Ti7Cr (Cmmm)

This crystal was modelled from Ta7Mo (Cmmm) by replacing Mo by Cr, then replacing Ta by Ti.

We optimised the atoms and lattice with plane-wave r2SCAN in our DFT code, keeping the symmetry. For comparison we relaxed it with the hybrid HSE06 (our DFT code), PBEsol (our DFT code) and the machine-learned potential SevenNet-0.

Computing times, on virtual CPUs of a shared AMD EPYC server
Method | k-points | One run
r2SCAN (our DFT code) | 7×7×13 | 96 s on 1 CPU
PBEsol (our DFT code) | 7×7×13 | 58 s on 1 CPU
r2SCAN (our DFT code, second run) | 7×7×13 | 59 s on 1 CPU
MS1 (VASP) | 7×7×13 | not given
HSE06 (our DFT code) | 6×6×11 | 57 s on 8 CPUs
SevenNet-0 | n/a | under 1 s on 1 CPU
One run is the wall time to compute the 8-atom cell from scratch, at fixed geometry with those k-points, plus any analysis of its bands, orbitals and charges, which differs between methods.

The properties listed below are for a state with no moment on Cr. HSE06 tends to make a metal's bands too wide and its moments too large, so a GGA is often nearer to measurement. The density of states is a broadened average over interpolated bands, and can be 20% or more from the value at the Fermi level itself.

{"space_group": "Cmmm (No. 65)", "abc_angstrom": [6.713, 12.763, 3.076], "angles": [90, 90, 90], "sites": [["Cr", "2b", 0, 0.5, 0], ["Ti", "2a", 0, 0, 0], ["Ti", "4i", 0, 0.2355, 0], ["Ti", "8q", 0.2873, 0.1142, 0.5]]}

Property | Method and value
Formation energy (eV/atom) | r2SCAN gives 0.074, HSE06 gives 0.170, PBEsol gives 0.028, SevenNet-0 gives −0.010
Volume per atom (Å³) | r2SCAN gives 16.47, HSE06 gives 16.46, PBEsol gives 15.88, SevenNet-0 gives 16.40
Bulk modulus (GPa) | PBEsol gives 122, SevenNet-0 gives 107
Density of states at E_F (states/eV per atom) | r2SCAN gives 1.32, HSE06 gives 0.83, PBEsol gives 1.42
Shear modulus (GPa) | PBEsol gives 40, SevenNet-0 gives 14
Debye temperature from elasticity (K) | PBEsol gives 376, SevenNet-0 gives 224

It has no band gap in r2SCAN, and the states at the Fermi level are mainly Ti d. It has none in HSE06 either.

At 0 K, r2SCAN finds no imaginary vibration at the zone centre, though HSE06 finds it unstable, with imaginary vibration at the zone centre (down to 36i cm⁻¹). In r2SCAN it is unstable against its elements.